Trigonal Hg7SeTe6 from first principles

This crystal was modelled from Zn7SeTe6 (R3m; itself made from ZnTe by substitution) by replacing Zn by Hg.

The geometry is from r2SCAN (our DFT code, 500 eV cutoff) under symmetry constraints. Values from PBEsol (our DFT code) follow a separate relaxation.

Computing times, on virtual CPUs of a shared AMD EPYC server
Method | k-points | One run
r2SCAN (our DFT code) | 6×6×6 | 3.3 min on 2 CPUs
PBEsol (our DFT code) | 6×6×6 | 1.7 min on 2 CPUs
mBEEF (VASP) | 6×6×6 | not given
HSE06 (our DFT code) | 3×3×3 | 81 s on 4 CPUs
One run is the wall time to compute the 14-atom cell from scratch, at fixed geometry with those k-points, plus any analysis of its bands, orbitals and charges, which differs between methods.

For the thermal conductivity, force constants were fitted to randomly displaced supercells, with k-meshes of their own, for the phonons' Boltzmann equation with three-phonon, four-phonon and isotope scattering. The crystal is perfect, ordered and at its 0 K volume, and conduction and scattering by electrons are left out. With r2SCAN or PBEsol, half of about 90 measured crystals came within a fifth and nine in ten within a factor of 2, not counting the softest and most anharmonic, for which no value is given. Heat that tunnels between modes is added, by Wigner's formula. Where a gap was too narrow for Born charges, long-range dipole forces are left out, which in tests changed a value by up to about 10%. Where vibrations are sensitive to thermal motion, as here, PBEsol has typically come out a sixth too low. A random alloy can conduct several times less than an ordered one, and tens of times less if its masses differ widely.

The crystal is trigonal (R3m). Its primitive cell in POSCAR format:
Hg7SeTe6
1.0
-4.6132 0 0
2.3066 -3.9952 0
2.3066 1.3317 26.3156
Hg Se Te
7 1 6
Direct
0.2858 0.6429 0.9288
0.8557 0.9279 0.7836
0.4257 0.2129 0.6386
0.9954 0.4977 0.4931
0.5755 0.7878 0.3633
0.146 0.073 0.219
0.7159 0.358 0.0739
0.6435 0.8217 0.4652
0.9277 0.9638 0.8915
0.4977 0.2488 0.7465
0.0678 0.5339 0.6017
0.2178 0.1089 0.3267
0.7878 0.3939 0.1816
0.3577 0.6789 0.0366

Property | Method and value
Formation energy (eV/atom) | r2SCAN gives −0.199, PBEsol gives −0.148
Volume per atom (Å³) | r2SCAN gives 34.64, PBEsol gives 33.67
Mean lattice thermal conductivity at 300 K (W/(m K)) | r2SCAN gives 0.68, PBEsol gives 1.31
Bulk modulus (GPa) | PBEsol gives 43

It has no band gap in r2SCAN.

At 0 K, r2SCAN finds no imaginary vibration at the zone centre, though the machine-learned potential PET-OMAD-S finds a vibration that is very soft or unstable.